Relaxed structures: Ta3NbO10

In Ta3NbO10, a fraction x of the Ta atoms was replaced by V. Every composition used one cell of 14 atoms with 3 of these sites, and the atoms and the lattice relaxed.

Ta2VNbO10 (Amm2), relaxed in PBE (GPAW):
{"group": "Amm2", "cell": {"a": 7.063, "b": 7.115, "c": 9.324}, "sites": [["Nb", "2b", 0.5, 0, 0.297], ["O", "2a", 0, 0, 0.987], ["O", "2b", 0.5, 0, 0.5046], ["O", "4c", 0.2112, 0, 0.7042], ["O", "4c", 0.2856, 0, 0.1855], ["O", "4d", 0, 0.2229, 0.3005], ["O", "4e", 0.5, 0.2209, 0.8143], ["Ta", "2a", 0, 0, 0.1963], ["Ta", "2b", 0.5, 0, 0.7076], ["V", "2a", 0, 0, 0.7984]]}
